Relaxed structures: Mg3Rh3In

One point defect at a time was put into Mg3Rh3In: Rh-on-Mg antisite; In-on-Mg antisite; In interstitial. The perfect cell has 28 atoms. Its lattice was held, and the atoms relaxed.

A neutral Rh-on-Mg antisite in Mg3Rh3In (R-3m), 28-atom cell, relaxed in r2SCAN:
{"group": "C2/m", "cell": {"a": 15.175, "b": 8.806, "c": 8.772, "beta": 125.01}, "sites": [["In", "2b", 0, 0.5, 0], ["In", "2c", 0, 0, 0.5], ["In", "4i", 0.244, 0.5, 0.7512], ["Mg", "2a", 0, 0, 0], ["Mg", "4e", 0.25, 0.25, 0], ["Mg", "4f", 0.25, 0.25, 0.5], ["Mg", "4i", 0.2497, 0.5, 0.2481], ["Mg", "8j", 0.0042, 0.2604, 0.7522], ["Rh", "2d", 0, 0.5, 0.5], ["Rh", "4i", 0.1242, 0, 0.874], ["Rh", "4i", 0.1248, 0.5, 0.3768], ["Rh", "8j", 0.1224, 0.2506, 0.6206], ["Rh", "8j", 0.1254, 0.2497, 0.1267]]}

A neutral Rh-on-Mg antisite in Mg3Rh3In (R-3m), 28-atom cell, relaxed in PBEsol:
{"group": "C2/m", "cell": {"a": 15.149, "b": 8.769, "c": 8.752, "beta": 125.13}, "sites": [["In", "2b", 0, 0.5, 0], ["In", "2c", 0, 0, 0.5], ["In", "4i", 0.2441, 0.5, 0.7515], ["Mg", "2a", 0, 0, 0], ["Mg", "4e", 0.25, 0.25, 0], ["Mg", "4f", 0.25, 0.25, 0.5], ["Mg", "4i", 0.2498, 0.5, 0.2484], ["Mg", "8j", 0.0045, 0.2606, 0.753], ["Rh", "2d", 0, 0.5, 0.5], ["Rh", "4i", 0.1241, 0, 0.8738], ["Rh", "4i", 0.1245, 0.5, 0.377], ["Rh", "8j", 0.1218, 0.2511, 0.62], ["Rh", "8j", 0.1255, 0.2497, 0.127]]}

A neutral In-on-Mg antisite in Mg3Rh3In (R-3m), 28-atom cell, relaxed in r2SCAN:
{"group": "C2/m", "cell": {"a": 15.175, "b": 8.806, "c": 8.772, "beta": 125.01}, "sites": [["In", "2b", 0, 0.5, 0], ["In", "2c", 0, 0, 0.5], ["In", "2d", 0, 0.5, 0.5], ["In", "4i", 0.2462, 0, 0.2484], ["Mg", "2a", 0, 0, 0], ["Mg", "4e", 0.25, 0.25, 0], ["Mg", "4f", 0.25, 0.25, 0.5], ["Mg", "4i", 0.25, 0, 0.751], ["Mg", "8j", 0.0004, 0.248, 0.2491], ["Rh", "4i", 0.1249, 0, 0.8745], ["Rh", "4i", 0.1252, 0.5, 0.3744], ["Rh", "8j", 0.1251, 0.251, 0.1252], ["Rh", "8j", 0.1255, 0.2507, 0.6262]]}

A neutral In-on-Mg antisite in Mg3Rh3In (R-3m), 28-atom cell, relaxed in PBEsol:
{"group": "C2/m", "cell": {"a": 15.149, "b": 8.769, "c": 8.752, "beta": 125.13}, "sites": [["In", "2b", 0, 0.5, 0], ["In", "2c", 0, 0, 0.5], ["In", "2d", 0, 0.5, 0.5], ["In", "4i", 0.2463, 0, 0.2485], ["Mg", "2a", 0, 0, 0], ["Mg", "4e", 0.25, 0.25, 0], ["Mg", "4f", 0.25, 0.25, 0.5], ["Mg", "4i", 0.25, 0.5, 0.2491], ["Mg", "8j", 0.0004, 0.2481, 0.2491], ["Rh", "4i", 0.125, 0, 0.8745], ["Rh", "4i", 0.125, 0.5, 0.3744], ["Rh", "8j", 0.1251, 0.2511, 0.1252], ["Rh", "8j", 0.1254, 0.2509, 0.6261]]}

A neutral In interstitial in Mg3Rh3In (R-3m), 28-atom cell, relaxed in r2SCAN:
29
Lattice="-4.4028 -2.542 -7.1488 -4.4028 2.542 7.1488 0 5.0839 -7.1488" pbc="T T T"
In -4.327 2.678 -11.416
In -4.327 0.308 -8.108
Mg -6.339 3.843 -8.12
Mg -2.315 3.843 -8.12
Rh -6.527 1.416 -7.148
Rh -2.127 1.416 -7.148
In -4.327 2.704 -6.131
Rh -4.327 0.05 -5.418
Rh -6.614 3.989 -5.437
Rh -2.04 3.989 -5.437
Mg -6.466 1.441 -4.439
Mg -2.188 1.441 -4.439
Mg -4.327 5.154 -4.439
Rh -6.52 -1.133 -3.574
Rh -2.134 -1.133 -3.574
Rh -8.73 2.676 -3.589
Mg -4.327 0.209 -2.708
Mg -6.455 3.918 -2.721
Mg -2.199 3.918 -2.721
Rh -6.6 1.352 -1.72
Rh -2.053 1.352 -1.72
Rh -4.327 5.309 -1.71
In -4.327 2.678 -0.975
Mg -8.73 0.07 0.003
Rh -4.327 0.138 -0.003
Mg -6.346 1.503 0.973
Mg -2.308 1.503 0.973
Mg -4.327 4.99 0.969
In -4.327 2.658 4.239

A neutral In interstitial in Mg3Rh3In (R-3m), 28-atom cell, relaxed in PBEsol:
29
Lattice="-4.3847 -2.5315 -7.1391 -4.3847 2.5315 7.1391 0 5.063 -7.1391" pbc="T T T"
In -4.309 2.667 -11.4
In -4.309 0.312 -8.1
Mg -6.3 3.82 -8.116
Mg -2.318 3.82 -8.116
Rh -6.499 1.41 -7.139
Rh -2.119 1.41 -7.139
In -4.309 2.692 -6.121
Rh -4.309 0.045 -5.417
Rh -6.591 3.974 -5.434
Rh -2.028 3.974 -5.434
Mg -6.434 1.438 -4.43
Mg -2.184 1.438 -4.43
Mg -4.309 5.128 -4.43
Rh -6.492 -1.127 -3.57
Rh -2.126 -1.127 -3.57
Rh -8.694 2.666 -3.581
Mg -4.309 0.214 -2.708
Mg -6.425 3.899 -2.719
Mg -2.193 3.899 -2.719
Rh -6.577 1.344 -1.713
Rh -2.041 1.344 -1.713
Rh -4.309 5.291 -1.703
In -4.309 2.667 -0.979
Mg -8.694 0.069 0.004
Rh -4.309 0.139 -0.004
Mg -6.308 1.505 0.977
Mg -2.31 1.505 0.977
Mg -4.309 4.956 0.975
In -4.309 2.648 4.233
